Relaxed structures: Au4Ag3Sn2

Films of Au4Ag3Sn2 with (100) faces were cut to different thicknesses. Each has the bulk's composition, and bare surfaces. Indices refer to the conventional cell of the ordered crystal (C2/m). The in-plane lattice was held at the bulk's, and all atoms relaxed.

The (100) surface of Au4Ag3Sn2 (C2/m), 4.4 Å film, relaxed in PBEsol:
9
Lattice="8.8029 0 0 0 4.2552 0 0 0 15.9644" pbc="T T F"
Sn 6.179 0 6.493
Au 0.308 0 6.746
Ag 3.135 0 6.654
Au 4.772 2.128 7.814
Ag 7.735 2.128 7.982
Au 1.894 2.128 8.151
Au 6.358 0 9.218
Ag 3.531 0 9.31
Sn 0.487 0 9.471

The (100) surface of Au4Ag3Sn2 (C2/m), 4.4 Å film, relaxed in r2SCAN:
9
Lattice="8.8617 0 0 0 4.356 0 0 0 15.9644" pbc="T T F"
Sn 6.123 0 6.559
Au 0.162 0 6.685
Ag 2.986 0 6.684
Au 4.772 2.178 7.681
Ag 7.786 2.178 7.982
Au 1.938 2.178 8.284
Ag 3.724 0 9.28
Au 6.549 0 9.279
Sn 0.587 0 9.406

The (100) surface of Au4Ag3Sn2 (C2/m), 8.7 Å film, relaxed in PBEsol:
18
Lattice="8.8029 0 0 0 4.2552 0 0 0 20.337" pbc="T T F"
Sn 5.75 0 6.574
Ag 2.756 0 6.724
Au 8.727 0 6.967
Au 4.347 2.128 7.673
Ag 7.271 2.128 7.841
Au 1.458 2.128 7.982
Ag 3.444 0 9.441
Au 6.433 0 9.491
Sn 0.552 0 9.734
Sn 5.046 2.128 10.603
Au 7.968 2.128 10.846
Ag 2.153 2.128 10.895
Au 4.14 0 12.355
Ag 7.13 0 12.496
Au 1.25 0 12.664
Au 5.673 2.128 13.37
Ag 2.841 2.128 13.613
Sn 8.651 2.128 13.763

The (100) surface of Au4Ag3Sn2 (C2/m), 13.1 Å film, relaxed in PBEsol:
27
Lattice="8.8029 0 0 0 4.2552 0 0 0 24.7095" pbc="T T F"
Sn 6.098 0 6.554
Ag 3.082 0 6.665
Au 0.217 0 6.805
Au 4.683 2.128 7.678
Ag 7.613 2.128 7.946
Au 1.793 2.128 7.966
Ag 3.522 0 9.397
Au 6.449 0 9.447
Sn 0.547 0 9.555
Sn 5.089 2.128 10.784
Ag 2.184 2.128 10.909
Au 8.047 2.128 10.978
Au 3.697 0 12.282
Au 0.832 0 12.427
Ag 6.666 0 12.355
Au 5.285 2.128 13.732
Ag 2.345 2.128 13.8
Sn 8.243 2.128 13.925
Sn 3.982 0 15.155
Ag 1.008 0 15.313
Au 6.884 0 15.263
Au 2.737 2.128 16.744
Ag 5.719 2.128 16.764
Au 8.65 2.128 17.031
Au 4.312 0 17.904
Ag 1.447 0 18.045
Sn 7.234 0 18.156

The (100) surface of Au4Ag3Sn2 (C2/m), 13.1 Å film, relaxed in r2SCAN:
27
Lattice="8.8617 0 0 0 4.356 0 0 0 24.7095" pbc="T T F"
Sn 5.793 0 6.559
Ag 2.695 0 6.659
Au 8.712 0 6.825
Au 4.343 2.178 7.488
Au 1.447 2.178 7.939
Ag 7.299 2.178 7.87
Ag 3.509 0 9.354
Au 6.419 0 9.461
Sn 0.456 0 9.568
Sn 5.096 2.178 10.785
Ag 2.17 2.178 10.876
Au 8.082 2.178 10.985
Au 3.703 0 12.255
Ag 6.711 0 12.355
Au 0.856 0 12.454
Au 5.339 2.178 13.724
Ag 2.39 2.178 13.834
Sn 8.325 2.178 13.924
Sn 4.103 0 15.142
Au 7.002 0 15.248
Ag 1.05 0 15.356
Au 3.113 2.178 16.77
Ag 6.122 2.178 16.839
Au 0.217 2.178 17.221
Au 4.709 0 17.884
Ag 1.864 0 18.05
Sn 7.628 0 18.15

The (100) surface of Au4Ag3Sn2 (C2/m), 17.5 Å film, relaxed in PBEsol:
36
Lattice="8.8029 0 0 0 4.2552 0 0 0 29.0821" pbc="T T F"
Ag 3.13 0 6.645
Sn 6.118 0 6.551
Au 0.266 0 6.808
Au 4.713 2.128 7.71
Au 1.826 2.128 7.935
Ag 7.634 2.128 7.908
Ag 3.539 0 9.387
Au 6.473 0 9.438
Sn 0.573 0 9.56
Sn 5.119 2.128 10.801
Ag 2.211 2.128 10.886
Au 8.058 2.128 10.943
Au 3.74 0 12.292
Au 0.879 0 12.435
Ag 6.698 0 12.364
Ag 2.396 2.128 13.762
Au 5.335 2.128 13.754
Sn 8.255 2.128 13.856
Sn 4.009 0 15.226
Ag 1.065 0 15.32
Au 6.929 0 15.328
Au 2.582 2.128 16.647
Ag 5.566 2.128 16.719
Au 8.524 2.128 16.79
Au 4.206 0 18.139
Ag 1.25 0 18.196
Sn 7.145 0 18.281
Sn 2.888 2.128 19.522
Au 5.791 2.128 19.644
Ag 8.725 2.128 19.695
Au 1.635 0 21.147
Ag 4.629 0 21.174
Au 7.551 0 21.372
Au 3.194 2.128 22.274
Ag 0.331 2.128 22.437
Sn 6.146 2.128 22.531
